Relaxed structures: MnIn

In MnIn, every Mn atom was replaced by Fe or Re. Each began in the structure of MnIn, and the atoms and the lattice relaxed within its symmetry.

MnIn (P6/mmm), spin-polarized, relaxed in AM05 (VASP):
{"group": "P6/mmm", "cell": {"a": 5.359, "c": 4.555}, "sites": [["In", "1a", 0, 0, 0], ["In", "2d", "1/3", "2/3", 0.5], ["Mn", "3f", 0, 0.5, 0]]}

MnIn (P6/mmm), spin-polarized, relaxed in SCAN+rVV10 (VASP):
{"group": "P6/mmm", "cell": {"a": 5.567, "c": 4.638}, "sites": [["In", "1a", 0, 0, 0], ["In", "2d", "1/3", "2/3", 0.5], ["Mn", "3f", 0, 0.5, 0]]}

FeIn (P6/mmm), spin-polarized, relaxed in r2SCAN (our DFT code):
{"group": "P6/mmm", "cell": {"a": 5.295, "c": 4.588}, "sites": [["Fe", "3f", 0, 0.5, 0], ["In", "1a", 0, 0, 0], ["In", "2d", "1/3", "2/3", 0.5]]}

FeIn (P6/mmm), spin-polarized, relaxed in PBEsol (our DFT code):
{"group": "P6/mmm", "cell": {"a": 5.201, "c": 4.462}, "sites": [["Fe", "3f", 0, 0.5, 0], ["In", "1a", 0, 0, 0], ["In", "2d", "1/3", "2/3", 0.5]]}

FeIn (P6/mmm), spin-polarized, relaxed in AM05 (VASP):
{"group": "P6/mmm", "cell": {"a": 5.198, "c": 4.456}, "sites": [["Fe", "3f", 0, 0.5, 0], ["In", "1a", 0, 0, 0], ["In", "2d", "1/3", "2/3", 0.5]]}

FeIn (P6/mmm), spin-polarized, relaxed in SCAN+rVV10 (VASP):
{"group": "P6/mmm", "cell": {"a": 5.247, "c": 4.537}, "sites": [["Fe", "3f", 0, 0.5, 0], ["In", "1a", 0, 0, 0], ["In", "2d", "1/3", "2/3", 0.5]]}

FeIn (P6/mmm), spin-polarized, relaxed in HSE06 (our DFT code):
{"group": "P6/mmm", "cell": {"a": 5.41, "c": 4.606}, "sites": [["Fe", "3f", 0, 0.5, 0], ["In", "1a", 0, 0, 0], ["In", "2d", "1/3", "2/3", 0.5]]}

FeIn (P6/mmm), spin-polarized, relaxed in HISS (our DFT code):
{"group": "P6/mmm", "cell": {"a": 5.429, "c": 4.602}, "sites": [["Fe", "3f", 0, 0.5, 0], ["In", "1a", 0, 0, 0], ["In", "2d", "1/3", "2/3", 0.5]]}

ReIn (P6/mmm), unstable to distortion according to a learned potential, relaxed in PBEsol (our DFT code):
{"group": "P6/mmm", "cell": {"a": 5.426, "c": 4.731}, "sites": [["In", "1a", 0, 0, 0], ["In", "2d", "1/3", "2/3", 0.5], ["Re", "3f", 0, 0.5, 0]]}

ReIn (P6/mmm), unstable to distortion according to a learned potential, relaxed in AM05 (VASP):
{"group": "P6/mmm", "cell": {"a": 5.416, "c": 4.726}, "sites": [["In", "1a", 0, 0, 0], ["In", "2d", "1/3", "2/3", 0.5], ["Re", "3f", 0, 0.5, 0]]}

ReIn (P6/mmm), unstable to distortion according to a learned potential, relaxed in SCAN+rVV10 (VASP):
{"group": "P6/mmm", "cell": {"a": 5.395, "c": 4.726}, "sites": [["In", "1a", 0, 0, 0], ["In", "2d", "1/3", "2/3", 0.5], ["Re", "3f", 0, 0.5, 0]]}

ReIn (P6/mmm), unstable to distortion according to a learned potential, relaxed in HSE06 (our DFT code):
{"group": "P6/mmm", "cell": {"a": 5.433, "c": 4.758}, "sites": [["In", "1a", 0, 0, 0], ["In", "2d", "1/3", "2/3", 0.5], ["Re", "3f", 0, 0.5, 0]]}

ReIn (P6/mmm), unstable to distortion according to a learned potential, relaxed in HISS (our DFT code):
{"group": "P6/mmm", "cell": {"a": 5.417, "c": 4.739}, "sites": [["In", "1a", 0, 0, 0], ["In", "2d", "1/3", "2/3", 0.5], ["Re", "3f", 0, 0.5, 0]]}

ReIn (P6/mmm), held on the lattice of MnIn, relaxed in r2SCAN (our DFT code):
{"group": "P6/mmm", "cell": {"a": 5.607, "c": 4.697}, "sites": [["In", "1a", 0, 0, 0], ["In", "2d", "1/3", "2/3", 0.5], ["Re", "3f", 0, 0.5, 0]]}

ReIn (P6/mmm), held on the lattice of MnIn, relaxed in PBEsol (our DFT code):
{"group": "P6/mmm", "cell": {"a": 5.36, "c": 4.547}, "sites": [["In", "1a", 0, 0, 0], ["In", "2d", "1/3", "2/3", 0.5], ["Re", "3f", 0, 0.5, 0]]}

ReIn (P6/mmm), held on the lattice of MnIn, relaxed in AM05 (VASP):
{"group": "P6/mmm", "cell": {"a": 5.358, "c": 4.556}, "sites": [["In", "1a", 0, 0, 0], ["In", "2d", "1/3", "2/3", 0.5], ["Re", "3f", 0, 0.5, 0]]}

ReIn (P6/mmm), held on the lattice of MnIn, relaxed in SCAN+rVV10 (VASP):
{"group": "P6/mmm", "cell": {"a": 5.564, "c": 4.635}, "sites": [["In", "1a", 0, 0, 0], ["In", "2d", "1/3", "2/3", 0.5], ["Re", "3f", 0, 0.5, 0]]}

ReIn (P6/mmm), held on the lattice of MnIn, relaxed in HSE06 (our DFT code):
{"group": "P6/mmm", "cell": {"a": 5.735, "c": 4.788}, "sites": [["In", "1a", 0, 0, 0], ["In", "2d", "1/3", "2/3", 0.5], ["Re", "3f", 0, 0.5, 0]]}

ReIn (P6/mmm), held on the lattice of MnIn, relaxed in HISS (our DFT code):
{"group": "P6/mmm", "cell": {"a": 5.813, "c": 4.795}, "sites": [["In", "1a", 0, 0, 0], ["In", "2d", "1/3", "2/3", 0.5], ["Re", "3f", 0, 0.5, 0]]}
